Relaxed structures: Zr3Pd2Al

Films of Zr3Pd2Al were cut with (110) or (101) faces. Each has the bulk's composition, and bare surfaces. Indices refer to the conventional cell of the ordered crystal (P4/mmm). On the tetragonal axes of the simpler crystal in which Al and Pd aren't told apart, (110) is of the type {110} and (101) is of the type {301}. The in-plane lattice was held at the bulk's, and all atoms relaxed.

The (110) surface of Zr3Pd2Al (P4/mmm), 8.5 Å film, relaxed in PBEsol:
24
Lattice="12.0183 0 0 0 4.2337 0 0 0 19.385" pbc="T T F"
Zr 0 2.117 6.434
Zr 3.717 2.117 6.487
Zr 8.301 2.117 6.487
Al 6.009 0 6.574
Pd 1.901 0 6.68
Pd 10.118 0 6.68
Al 6.009 2.117 8.479
Zr 3.992 0 8.647
Zr 8.027 0 8.647
Pd 1.947 2.117 8.612
Pd 10.071 2.117 8.612
Zr 0 0 8.657
Zr 0 2.117 10.728
Zr 3.992 2.117 10.738
Zr 8.027 2.117 10.738
Pd 1.947 0 10.773
Pd 10.071 0 10.773
Al 6.009 0 10.905
Pd 1.901 2.117 12.705
Pd 10.118 2.117 12.705
Al 6.009 2.117 12.811
Zr 3.717 0 12.898
Zr 8.301 0 12.898
Zr 0 0 12.951

The (101) surface of Zr3Pd2Al (P4/mmm), 11.7 Å film, relaxed in PBEsol:
24
Lattice="12.3855 0 0 0 2.9937 0 0 0 23.7192" pbc="T T F"
Pd 1.638 1.497 6.295
Zr 7.827 0 6.742
Zr 11.994 0 7.425
Al 5.431 1.497 7.571
Pd 9.588 1.497 8.244
Zr 2.942 0 8.263
Zr 7.167 0 9.498
Pd 0.772 1.497 9.555
Zr 10.831 0 10.307
Al 4.688 1.497 10.277
Zr 2.375 0 11.413
Pd 8.726 1.497 11.435
Zr 6.293 0 12.307
Pd 12.327 1.497 12.284
Zr 10.222 0 13.412
Al 3.98 1.497 13.443
Zr 1.501 0 14.222
Pd 7.896 1.497 14.164
Zr 5.726 0 15.456
Pd 11.465 1.497 15.475
Al 3.237 1.497 16.148
Zr 9.06 0 16.294
Zr 0.841 0 16.977
Pd 7.031 1.497 17.424
